Relaxed structures: Ta2W3S9Se

One point defect at a time was put into Ta2W3S9Se: W vacancy (site 1 of 3); W vacancy (site 3 of 3). The perfect cell has 45 atoms. Its lattice was held, and the atoms relaxed.

A neutral W vacancy (site 1 of 3) in Ta2W3S9Se (R3m), 45-atom cell, relaxed in r2SCAN+rVV10:
44
Lattice="0 -5.6227 0 -4.8694 -2.8113 0 0 1.8742 -30.9787" pbc="T T T"
S -1.623 -4.712 -29.418
S -3.246 -1.901 -29.418
S 0 -1.901 -29.418
S -3.246 -5.611 -26.381
S -1.623 -2.8 -26.381
S 0 0.012 -26.381
W -1.623 -4.674 -24.844
W -3.246 -1.862 -24.844
W 0 -1.862 -24.844
S -3.246 -5.61 -23.308
S -1.623 -2.799 -23.308
S 0 0.013 -23.308
S -3.246 -3.692 -20.221
S 0 -3.691 -20.223
S -1.624 -0.88 -20.223
W -3.246 -5.566 -18.684
W -1.623 -2.753 -18.687
W 0 0.058 -18.687
S -3.246 -3.69 -17.145
S -0.003 -3.69 -17.15
S -1.62 -0.879 -17.15
Se -3.246 -1.456 -14.03
Se -4.842 -4.474 -13.806
Se -1.651 -4.474 -13.806
W -4.838 -6.523 -12.112
W -1.655 -0.901 -12.112
S -3.246 -2.099 -10.94
S -1.528 -4.786 -10.661
S -0.095 -1.974 -10.661
S -3.246 -5.721 -7.786
S -4.868 -2.909 -7.782
S -1.624 -2.909 -7.782
Ta -1.622 -4.784 -6.203
Ta -3.246 -1.967 -6.204
Ta -0.001 -1.972 -6.203
S -3.246 -5.717 -4.629
S -4.869 -2.907 -4.63
S -1.624 -2.907 -4.63
S -3.246 -3.777 -1.593
S 0 -3.777 -1.593
S -1.623 -0.966 -1.593
Ta -3.246 -5.65 -0.016
Ta -1.623 -2.839 -0.016
Ta 0 -0.028 -0.016

A neutral W vacancy (site 1 of 3) in Ta2W3S9Se (R3m), 45-atom cell, relaxed in rVV10:
44
Lattice="0 -5.6979 0 -4.9345 -2.8489 0 0 1.8993 -30.9549" pbc="T T T"
S -1.645 -4.764 -29.365
S -3.29 -1.915 -29.365
S 0 -1.915 -29.365
S -3.29 -5.691 -26.377
S -1.645 -2.842 -26.377
S 0 0.007 -26.377
W -1.645 -4.741 -24.818
W -3.29 -1.892 -24.818
W 0 -1.892 -24.818
S -3.29 -5.69 -23.262
S -1.645 -2.841 -23.262
S 0 0.008 -23.262
S -3.29 -3.76 -20.24
S 0 -3.759 -20.243
S -1.645 -0.91 -20.243
W -3.29 -5.66 -18.682
W -1.644 -2.808 -18.685
W 0 0.04 -18.685
S -3.29 -3.758 -17.121
S -0.003 -3.758 -17.126
S -1.642 -0.91 -17.126
Se -3.29 -1.547 -14.057
Se -4.903 -4.552 -13.845
Se -1.676 -4.552 -13.845
W -4.898 -6.627 -12.105
W -1.681 -0.929 -12.105
S -3.29 -2.124 -10.899
S -1.558 -4.85 -10.65
S -0.087 -2.001 -10.65
S -3.29 -5.77 -7.794
S -4.934 -2.921 -7.79
S -1.646 -2.921 -7.79
Ta -1.644 -4.82 -6.189
Ta -3.29 -1.967 -6.191
Ta 0 -1.971 -6.189
S -3.29 -5.767 -4.595
S -1.645 -2.918 -4.596
S 0 -0.069 -4.596
S -3.29 -3.816 -1.605
S 0 -3.816 -1.606
S -1.645 -0.967 -1.606
Ta -3.29 -5.714 -0.007
Ta -1.645 -2.865 -0.007
Ta 0 -0.016 -0.007

A neutral W vacancy (site 3 of 3) in Ta2W3S9Se (R3m), 45-atom cell, relaxed in r2SCAN+rVV10:
44
Lattice="0 -5.6227 0 -4.8694 -2.8113 0 0 1.8742 -30.9787" pbc="T T T"
Ta -3.253 -3.743 -30.957
Ta -0.007 -3.743 -30.957
Ta -1.63 -0.932 -30.957
S -1.63 -4.68 -29.38
S -3.253 -1.869 -29.38
S -0.007 -1.869 -29.38
S -3.254 -5.616 -26.342
S -1.631 -2.805 -26.34
S -0.008 0.007 -26.341
W -1.631 -4.68 -24.803
W -3.255 -1.867 -24.803
W -0.007 -1.867 -24.803
S -3.254 -5.616 -23.272
S -1.631 -2.805 -23.266
S -0.008 0.007 -23.265
S -4.81 -6.467 -20.149
S -3.209 -3.849 -20.148
S -1.743 -0.923 -20.149
W -1.63 -2.81 -18.965
W -3.253 -5.621 -18.328
S -3.146 -3.734 -17.145
S -0.071 -3.663 -17.146
S -1.671 -1.034 -17.146
Se -1.628 -4.689 -14.024
Se -3.253 -1.874 -14.024
Se -0.003 -1.874 -14.024
W -3.25 -3.749 -12.329
W -0.006 -3.749 -12.329
W -1.628 -0.939 -12.329
S -1.628 -4.687 -10.808
S -3.251 -1.875 -10.808
S -0.004 -1.875 -10.808
S -3.251 -5.622 -7.757
S -1.628 -2.811 -7.757
S -0.005 0.001 -7.757
Ta -1.628 -4.685 -6.179
Ta -3.251 -1.874 -6.179
Ta -0.005 -1.874 -6.179
S -3.251 -5.622 -4.602
S -1.628 -2.811 -4.602
S -0.005 0.001 -4.602
S -3.253 -3.743 -1.555
S -0.007 -3.743 -1.555
S -1.63 -0.932 -1.555

A neutral W vacancy (site 3 of 3) in Ta2W3S9Se (R3m), 45-atom cell, relaxed in rVV10:
44
Lattice="0 -5.6979 0 -4.9345 -2.8489 0 0 1.8993 -30.9549" pbc="T T T"
Ta -3.297 -3.792 -30.933
Ta -0.007 -3.792 -30.933
Ta -1.652 -0.943 -30.933
S -1.652 -4.741 -29.335
S -3.297 -1.892 -29.335
S -0.007 -1.892 -29.335
S -3.298 -5.689 -26.342
S -1.653 -2.84 -26.339
S -0.008 0.008 -26.34
W -1.653 -4.741 -24.781
W -3.299 -1.89 -24.781
W -0.007 -1.89 -24.781
S -3.298 -5.689 -23.228
S -1.653 -2.84 -23.224
S -0.008 0.008 -23.22
S -4.876 -6.562 -20.163
S -3.257 -3.897 -20.162
S -1.759 -0.934 -20.162
W -1.652 -2.848 -18.97
W -3.297 -5.697 -18.311
S -3.197 -3.782 -17.119
S -0.071 -3.72 -17.12
S -1.688 -1.044 -17.12
Se -1.649 -4.753 -14.04
Se -3.296 -1.9 -14.04
Se -0.002 -1.9 -14.04
W -3.293 -3.8 -12.31
W -0.006 -3.8 -12.31
W -1.649 -0.953 -12.31
S -1.649 -4.751 -10.77
S -3.294 -1.901 -10.77
S -0.003 -1.901 -10.77
S -3.294 -5.699 -7.774
S -1.649 -2.85 -7.774
S -0.005 -0.001 -7.774
Ta -1.65 -4.749 -6.173
Ta -3.294 -1.9 -6.173
Ta -0.005 -1.9 -6.173
S -3.294 -5.699 -4.576
S -1.65 -2.85 -4.576
S -0.005 -0.001 -4.576
S -3.297 -3.792 -1.576
S -0.007 -3.792 -1.576
S -1.652 -0.943 -1.576
